Relaxed structures: Cu2MnGeSe4

One point defect at a time was put into Cu2MnGeSe4: Se-on-Ge antisite; Li interstitial; O interstitial. The perfect cell has 32 atoms. Its lattice was held, and the atoms relaxed.

A neutral Se-on-Ge antisite in Cu2MnGeSe4 (I-42m), 32-atom cell, spin-polarized, relaxed in r2SCAN:
{"group": "I-4m2", "cell": {"a": 8.032, "c": 22.129}, "sites": [["Cu", "16j", 0.2456, 0.2475, 0.8737], ["Ge", "2a", 0, 0, 0], ["Ge", "2c", 0, 0.5, 0.25], ["Ge", "2d", 0, 0.5, 0.75], ["Mn", "4e", 0, 0, 0.2543], ["Mn", "4f", 0, 0.5, 0.5009], ["Se", "2b", 0, 0, 0.5], ["Se", "8i", 0, 0.2395, 0.0651], ["Se", "8i", 0, 0.2556, 0.5715], ["Se", "8i", 0, 0.2559, 0.8127], ["Se", "8i", 0, 0.2641, 0.3166]]}

A neutral Se-on-Ge antisite in Cu2MnGeSe4 (I-42m), 32-atom cell, spin-polarized, relaxed in PBEsol:
{"group": "I-4m2", "cell": {"a": 7.934, "c": 21.949}, "sites": [["Cu", "16j", 0.2463, 0.2514, 0.8745], ["Ge", "2a", 0, 0, 0], ["Ge", "2c", 0, 0.5, 0.25], ["Ge", "2d", 0, 0.5, 0.75], ["Mn", "4e", 0, 0, 0.2532], ["Mn", "4f", 0, 0.5, 0.0031], ["Se", "2b", 0, 0, 0.5], ["Se", "8i", 0, 0.2445, 0.0664], ["Se", "8i", 0, 0.2492, 0.8133], ["Se", "8i", 0, 0.2537, 0.3174], ["Se", "8i", 0, 0.2721, 0.5677]]}

A neutral Li interstitial in Cu2MnGeSe4 (I-42m), 32-atom cell, spin-polarized, relaxed in r2SCAN:
{"group": "F222", "cell": {"a": 11.359, "b": 11.359, "c": 22.129}, "sites": [["Cu", "8g", 0, 0, 0.1215], ["Cu", "8g", 0, 0, 0.3767], ["Cu", "8h", 0.25, 0.25, 0.1244], ["Cu", "8h", 0.25, 0.25, 0.6239], ["Ge", "8e", 0.2487, 0, 0], ["Ge", "8j", 0.0078, 0.25, 0.75], ["Li", "4c", 0.25, 0.25, 0.25], ["Mn", "8f", 0, 0.2482, 0.5], ["Mn", "8i", 0.25, 0.0085, 0.75], ["Se", "16k", 0.1211, 0.1256, 0.1849], ["Se", "16k", 0.1224, 0.1277, 0.682], ["Se", "16k", 0.1292, 0.1217, 0.9353], ["Se", "16k", 0.1306, 0.1201, 0.435]]}

A neutral Li interstitial in Cu2MnGeSe4 (I-42m), 32-atom cell, spin-polarized, relaxed in PBEsol:
{"group": "F222", "cell": {"a": 11.221, "b": 11.221, "c": 21.949}, "sites": [["Cu", "8g", 0, 0, 0.1209], ["Cu", "8g", 0, 0, 0.3764], ["Cu", "8h", 0.25, 0.25, 0.1254], ["Cu", "8h", 0.25, 0.25, 0.6241], ["Ge", "8e", 0.2496, 0, 0], ["Ge", "8j", 0.0092, 0.25, 0.75], ["Li", "4c", 0.25, 0.25, 0.25], ["Mn", "8f", 0, 0.248, 0.5], ["Mn", "8i", 0.25, 0.005, 0.75], ["Se", "16k", 0.1221, 0.1227, 0.1846], ["Se", "16k", 0.1262, 0.1239, 0.6823], ["Se", "16k", 0.1263, 0.1255, 0.9353], ["Se", "16k", 0.1271, 0.1239, 0.4344]]}

A neutral O interstitial in Cu2MnGeSe4 (I-42m), 32-atom cell, spin-polarized, relaxed in r2SCAN:
33
Lattice="5.6793 -5.6793 0 -5.6793 -5.6793 0 0 -5.6793 -11.0646" pbc="T T T"
O -0.412 -6.145 -9.897
Se -1.474 -12.829 -9.677
Se 1.481 -9.87 -9.66
Se -4.05 -9.723 -9.629
Se -1.587 -7.271 -9.317
Cu -0.02 -14.195 -8.362
Cu -2.845 -11.375 -8.367
Cu 2.707 -11.339 -8.218
Cu 0.02 -8.658 -8.199
Se 4.314 -9.994 -7.047
Se 1.365 -7.044 -7.044
Se 1.288 -12.745 -6.946
Se -1.393 -10.076 -6.942
Mn 2.838 -8.522 -5.589
Ge 0.01 -5.67 -5.613
Ge -0.023 -11.382 -5.49
Mn -2.818 -8.495 -5.548
Se 1.36 -4.317 -4.165
Se 1.366 -9.988 -4.109
Se 4.294 -7.066 -4.084
Se -1.324 -7.003 -4.139
Cu 0.021 -8.487 -2.809
Cu 2.816 -5.665 -2.843
Cu -2.804 -5.649 -2.815
Cu 0.017 -2.86 -2.84
Se -1.516 -9.83 -1.562
Se -4.147 -7.187 -1.57
Se 1.498 -7.127 -1.491
Se -1.447 -4.177 -1.49
Mn 0.356 -11 -0.35
Ge -2.829 -8.501 -0.059
Ge 2.927 -8.43 -0.057
Mn 0.011 -5.667 -0.039

A neutral O interstitial in Cu2MnGeSe4 (I-42m), 32-atom cell, spin-polarized, relaxed in PBEsol:
33
Lattice="5.6105 -5.6105 0 -5.6105 -5.6105 0 0 -5.6105 -10.9745" pbc="T T T"
O -0.393 -6.007 -9.832
Se -1.421 -12.642 -9.596
Se 1.424 -9.797 -9.564
Se -4.002 -9.612 -9.543
Se -1.55 -7.161 -9.224
Cu -0.017 -14.021 -8.3
Cu -2.801 -11.237 -8.301
Cu 2.667 -11.207 -8.127
Cu 0.015 -8.555 -8.125
Se 4.231 -9.837 -6.999
Se 1.385 -6.99 -6.999
Se 1.293 -12.633 -6.883
Se -1.413 -9.928 -6.882
Mn 2.795 -8.426 -5.557
Ge 0.01 -5.601 -5.568
Mn -2.774 -8.384 -5.512
Ge -0.027 -11.248 -5.428
Se 1.392 -9.828 -4.072
Se -1.342 -6.953 -4.094
Se 4.189 -7.032 -4.05
Se 1.386 -4.224 -4.136
Cu 0.019 -8.394 -2.783
Cu -2.783 -5.591 -2.784
Cu 2.776 -5.599 -2.826
Cu 0.011 -2.834 -2.826
Se -1.471 -9.75 -1.557
Se -4.139 -7.081 -1.558
Se 1.437 -7.005 -1.487
Se -1.394 -4.174 -1.487
Mn 0.384 -10.837 -0.355
Ge 2.905 -8.316 -0.077
Ge -2.801 -8.411 -0.049
Mn 0.01 -5.601 -0.036
